Relaxed structures: CaWO4

In CaWO4, one W atom in 4 was replaced by Co, Zn or Re. All runs used one cell of 24 atoms, in which the atoms and the lattice relaxed.

CaWO4 (C2/c), relaxed in HSE06:
{"group": "C2/c", "cell": {"a": 7.441, "b": 11.404, "c": 5.262, "beta": 134.98}, "sites": [["Ca", "4e", 0, 0.375, 0.25], ["O", "8f", 0.1499, 0.2101, 0.6593], ["O", "8f", 0.2406, 0.0399, 0.1408], ["W", "4e", 0, 0.1249, 0.75]]}

CaWO4 (started in C2/c), relaxed in PBEsol:
{"group": "I4_1/a", "origin": 2, "cell": {"a": 5.223, "c": 11.252}, "sites": [["Ca", "4a", 0, 0.25, 0.125], ["O", "16f", 0.1557, 0.4917, 0.712], ["W", "4b", 0, 0.25, 0.625]]}

CaWO4 (started in C2/c), relaxed in r2SCAN+rVV10:
{"group": "I4_1/a", "origin": 2, "cell": {"a": 5.217, "c": 11.261}, "sites": [["Ca", "4b", 0, 0.25, 0.625], ["O", "16f", 0.156, 0.0086, 0.2116], ["W", "4a", 0, 0.25, 0.125]]}

Co substituting for W in CaWO4 (C2/c), 1 in 4, spin-polarized, relaxed in HSE06:
24
Lattice="-0.062 -5.7359 -3.7104 -0.062 5.7359 -3.7104 7.3609 0 -0.0703" pbc="T T T"
O 4.887 -0.505 -6.933
Ca 6.332 1.366 -6.555
Co 2.652 1.387 -6.52
O 0.417 -0.505 -6.106
O 2.303 -2.307 -5.075
O 3.004 0.62 -5.074
O 5.947 3.277 -5.08
Ca 4.501 -1.423 -4.708
W 4.537 4.303 -4.68
W 0.829 -1.433 -4.649
Ca 0.865 4.313 -4.62
O 6.779 -2.459 -4.319
O 6.03 0.425 -4.291
O 3.062 3.429 -4.254
O 1.213 -0.46 -3.203
O 4.031 -3.399 -3.11
O 0.463 2.387 -3.141
W 6.394 1.397 -2.844
Ca 2.714 1.489 -2.809
O 1.396 -3.399 -2.508
O 4.965 2.387 -2.477
O 4.214 -0.46 -2.415
O 6.758 0.425 -1.397
O 2.424 0.62 -0.544

Co substituting for W in CaWO4 (C2/c), 1 in 4, spin-polarized, relaxed in PBEsol (doubtful):
24
Lattice="-0.0373 -5.681 -3.6494 -0.0373 5.681 -3.6494 7.3278 0 -0.1175" pbc="T T T"
O 4.921 -0.507 -6.83
Ca 6.347 1.357 -6.489
O 0.444 -0.507 -6.031
O 2.945 0.543 -5.063
O 2.365 -2.318 -5.006
O 5.967 3.23 -5.023
Ca 4.524 -1.422 -4.654
W 0.878 -1.437 -4.576
W 4.524 4.244 -4.636
Ca 0.878 4.259 -4.557
O 6.764 -2.451 -4.306
O 6.019 0.412 -4.282
O 3.037 3.363 -4.206
O 1.245 -0.421 -3.138
O 0.508 2.388 -3.088
O 4.087 -3.313 -3.021
Co 2.72 -4.234 -2.781
W 6.384 1.406 -2.84
Ca 2.72 1.48 -2.781
O 1.353 -3.313 -2.542
O 4.932 2.388 -2.474
O 4.195 -0.421 -2.424
O 6.749 0.412 -1.398
O 2.495 0.543 -0.499

Co substituting for W in CaWO4 (C2/c), 1 in 4, spin-polarized, relaxed in r2SCAN:
24
Lattice="-0.0645 -5.6909 -3.7008 -0.0645 5.6909 -3.7008 7.334 0 -0.0647" pbc="T T T"
O 4.853 -0.491 -6.894
Co 2.637 1.381 -6.501
Ca 6.304 1.363 -6.533
O 0.422 -0.491 -6.107
O 2.303 -2.303 -5.052
O 5.94 3.244 -5.053
O 2.981 0.592 -5.043
Ca 4.481 -1.414 -4.683
W 4.518 4.272 -4.662
W 0.822 -1.419 -4.639
Ca 0.858 4.277 -4.617
O 6.734 -2.447 -4.312
O 6.019 0.41 -4.29
O 3.037 3.387 -4.248
O 1.199 -0.443 -3.181
O 4.033 -3.357 -3.084
O 0.472 2.382 -3.123
W 6.369 1.385 -2.832
Ca 2.702 1.472 -2.8
O 1.37 -3.357 -2.516
O 4.932 2.382 -2.476
O 4.204 -0.443 -2.418
O 6.719 0.41 -1.374
O 2.423 0.592 -0.557

Co substituting for W in CaWO4 (C2/c), 1 in 4, spin-polarized, relaxed in r2SCAN+rVV10:
24
Lattice="-0.0662 -5.65 -3.6879 -0.0662 5.65 -3.6879 7.2928 0 -0.0604" pbc="T T T"
O 4.815 -0.481 -6.855
Co 2.619 1.366 -6.476
Ca 6.265 1.357 -6.507
O 0.423 -0.481 -6.097
O 2.29 -2.292 -5.028
O 2.953 0.579 -5.015
O 5.915 3.215 -5.027
Ca 4.451 -1.405 -4.661
W 0.81 -1.404 -4.623
Ca 0.853 4.245 -4.604
O 6.682 -2.435 -4.298
O 5.993 0.397 -4.282
O 3.014 3.358 -4.237
O 1.183 -0.431 -3.16
O 4.014 -3.327 -3.071
O 0.474 2.371 -3.104
W 6.332 1.371 -2.819
Ca 2.685 1.461 -2.789
O 1.357 -3.327 -2.506
O 4.896 2.371 -2.473
O 4.187 -0.431 -2.417
O 6.67 0.397 -1.356
W 4.56 -1.404 -0.954
O 2.418 0.579 -0.562

Zn substituting for W in CaWO4 (C2/c), 1 in 4, spin-polarized, relaxed in HSE06:
24
Lattice="-0.0431 -5.7787 -3.747 -0.0431 5.7787 -3.747 7.5004 0 -0.1107" pbc="T T T"
O 4.964 -0.509 -6.987
Ca 6.487 1.377 -6.654
O 0.511 -0.509 -6.21
O 2.398 -2.373 -5.088
O 5.981 3.299 -5.147
O 3.217 0.5 -4.958
W 0.917 -1.452 -4.76
Ca 4.658 -1.437 -4.716
W 4.6 4.327 -4.69
O 7.037 -2.48 -4.415
O 3.119 3.406 -4.363
O 6.147 0.448 -4.335
O 1.285 -0.42 -3.364
O 4.418 -3.368 -3.309
O 0.463 2.425 -3.183
Zn 2.78 -4.335 -2.852
W 6.531 1.44 -2.907
Ca 2.78 1.511 -2.852
O 5.097 2.425 -2.521
O 1.143 -3.368 -2.395
O 4.276 -0.42 -2.34
O 6.915 0.448 -1.479
Ca 0.903 -1.437 -0.988
O 2.343 0.5 -0.745

Zn substituting for W in CaWO4 (C2/c), 1 in 4, spin-polarized, relaxed in PBEsol:
24
Lattice="-0.032 -5.6714 -3.6793 -0.032 5.6714 -3.6793 7.4004 0 -0.13" pbc="T T T"
O 4.923 -0.509 -6.86
Ca 6.419 1.345 -6.553
O 0.516 -0.509 -6.115
O 5.939 3.206 -5.06
O 2.44 -2.351 -5.003
O 3.036 0.443 -4.903
W 0.953 -1.434 -4.658
Ca 4.574 -1.406 -4.626
W 4.518 4.237 -4.638
O 6.932 -2.465 -4.366
O 6.085 0.412 -4.305
O 3.031 3.32 -4.292
O 1.264 -0.37 -3.249
O 4.354 -3.243 -3.081
O 0.494 2.417 -3.117
W 6.451 1.422 -2.873
Zn 2.751 -4.242 -2.808
Ca 2.751 1.474 -2.808
O 1.148 -3.243 -2.536
O 5.008 2.417 -2.5
O 4.239 -0.37 -2.368
O 6.817 0.412 -1.441
Ca 0.928 -1.406 -0.991
O 2.467 0.443 -0.713

Zn substituting for W in CaWO4 (C2/c), 1 in 4, spin-polarized, relaxed in r2SCAN:
24
Lattice="-0.0413 -5.7446 -3.7158 -0.0413 5.7446 -3.7158 7.4479 0 -0.113" pbc="T T T"
O 4.927 -0.507 -6.914
Ca 6.445 1.365 -6.602
O 0.514 -0.507 -6.176
O 5.956 3.27 -5.107
O 2.41 -2.372 -5.039
O 3.15 0.478 -4.928
W 0.923 -1.446 -4.719
Ca 4.619 -1.429 -4.662
W 4.56 4.298 -4.655
O 6.974 -2.474 -4.38
O 6.11 0.438 -4.319
O 3.073 3.372 -4.335
O 1.275 -0.398 -3.318
O 4.381 -3.333 -3.23
O 0.479 2.429 -3.151
W 6.486 1.439 -2.886
Zn 2.762 -4.309 -2.829
Ca 2.762 1.502 -2.829
O 5.045 2.429 -2.507
O 1.143 -3.333 -2.429
O 4.249 -0.398 -2.341
O 6.862 0.438 -1.452
Ca 0.905 -1.429 -0.997
O 2.374 0.478 -0.731

Zn substituting for W in CaWO4 (C2/c), 1 in 4, spin-polarized, relaxed in r2SCAN+rVV10:
24
Lattice="-0.0397 -5.7116 -3.694 -0.0397 5.7116 -3.694 7.4081 0 -0.115" pbc="T T T"
O 4.897 -0.499 -6.866
Ca 6.413 1.354 -6.565
Zn 2.709 1.424 -6.508
O 0.52 -0.499 -6.149
O 5.938 3.246 -5.074
O 2.408 -2.365 -5.001
O 3.124 0.464 -4.897
W 0.921 -1.439 -4.692
Ca 4.598 -1.421 -4.63
W 4.536 4.272 -4.629
O 6.927 -2.466 -4.362
O 6.087 0.432 -4.305
O 3.049 3.346 -4.32
O 1.263 -0.389 -3.289
O 4.361 -3.307 -3.195
O 0.488 2.425 -3.124
W 6.452 1.434 -2.871
Ca 2.748 1.496 -2.814
O 5.009 2.425 -2.503
O 1.136 -3.307 -2.432
O 4.233 -0.389 -2.338
O 6.818 0.432 -1.437
Ca 0.898 -1.421 -0.997
O 2.372 0.464 -0.73

Re substituting for W in CaWO4 (C2/c), 1 in 4, spin-polarized, relaxed in HSE06:
24
Lattice="-0.0509 -5.7205 -3.7195 -0.0509 5.7205 -3.7195 7.4302 0 -0.0935" pbc="T T T"
O 4.872 -0.475 -6.963
Ca 6.412 1.399 -6.591
Re 2.697 1.427 -6.544
O 0.522 -0.475 -6.125
O 6.02 3.309 -5.072
O 2.329 -2.371 -5.002
O 3.085 0.549 -5.049
W 0.863 -1.427 -4.661
Ca 4.58 -1.432 -4.697
O 6.855 -2.412 -4.39
O 3.116 3.349 -4.367
O 6.12 0.444 -4.32
O 4.237 -3.399 -3.209
O 1.225 -0.455 -3.213
O 0.479 2.401 -3.124
W 6.463 1.422 -2.871
Ca 2.748 1.464 -2.825
O 5.018 2.401 -2.525
O 1.26 -3.399 -2.441
O 4.271 -0.455 -2.436
O 6.807 0.444 -1.423
Ca 0.916 -1.432 -0.952
W 4.633 -1.427 -0.989
O 2.412 0.549 -0.601

Re substituting for W in CaWO4 (C2/c), 1 in 4, spin-polarized, relaxed in PBEsol:
24
Lattice="-0.0561 -5.639 -3.6996 -0.0561 5.639 -3.6996 7.3648 0 -0.0817" pbc="T T T"
O 4.792 -0.441 -6.892
Re 2.664 1.39 -6.505
Ca 6.346 1.379 -6.546
O 0.535 -0.441 -6.118
O 2.32 -2.354 -4.956
O 3.037 0.519 -4.986
O 5.986 3.242 -5.024
Ca 4.529 -1.414 -4.663
W 0.845 -1.397 -4.631
O 6.762 -2.397 -4.368
O 3.063 3.285 -4.355
O 6.08 0.41 -4.314
O 4.214 -3.332 -3.171
O 1.193 -0.423 -3.166
O 0.491 2.386 -3.092
Ca 2.72 1.449 -2.805
W 6.402 1.392 -2.846
O 4.949 2.386 -2.519
O 1.226 -3.332 -2.439
O 4.246 -0.423 -2.444
O 6.724 0.41 -1.378
W 4.595 -1.397 -0.979
Ca 0.91 -1.414 -0.948
O 2.402 0.519 -0.625

Re substituting for W in CaWO4 (C2/c), 1 in 4, spin-polarized, relaxed in r2SCAN:
24
Lattice="-0.0501 -5.681 -3.7061 -0.0501 5.681 -3.7061 7.4076 0 -0.0945" pbc="T T T"
O 4.846 -0.461 -6.925
Ca 6.394 1.388 -6.568
Re 2.69 1.416 -6.521
O 0.535 -0.461 -6.118
O 2.337 -2.366 -4.972
O 3.074 0.535 -5.014
O 6.02 3.273 -5.046
Ca 4.566 -1.422 -4.679
W 0.86 -1.418 -4.643
O 6.818 -2.408 -4.385
O 3.093 3.315 -4.364
O 6.114 0.43 -4.319
O 4.241 -3.366 -3.193
O 1.214 -0.441 -3.188
O 0.494 2.398 -3.101
W 6.444 1.416 -2.862
Ca 2.74 1.456 -2.815
O 4.987 2.398 -2.529
O 1.24 -3.366 -2.437
O 4.266 -0.441 -2.442
O 6.774 0.43 -1.405
Ca 0.915 -1.422 -0.952
W 4.62 -1.418 -0.987
O 2.407 0.535 -0.616

Re substituting for W in CaWO4 (C2/c), 1 in 4, spin-polarized, relaxed in r2SCAN+rVV10:
24
Lattice="-0.0523 -5.6397 -3.692 -0.0523 5.6397 -3.692 7.3682 0 -0.0892" pbc="T T T"
O 4.804 -0.448 -6.886
Re 2.672 1.399 -6.494
Ca 6.356 1.378 -6.539
O 0.539 -0.448 -6.102
O 3.047 0.522 -4.983
O 5.993 3.244 -5.018
O 2.326 -2.355 -4.945
Ca 4.537 -1.412 -4.658
W 0.851 -1.404 -4.623
O 6.771 -2.396 -4.369
O 3.069 3.285 -4.352
O 6.088 0.418 -4.308
O 4.221 -3.334 -3.172
O 1.198 -0.429 -3.164
O 0.495 2.386 -3.083
Ca 2.724 1.447 -2.802
W 6.408 1.4 -2.847
O 4.952 2.386 -2.522
O 1.227 -3.334 -2.433
O 4.25 -0.429 -2.441
O 6.728 0.418 -1.386
W 4.597 -1.404 -0.981
Ca 0.911 -1.412 -0.947
O 2.401 0.522 -0.622
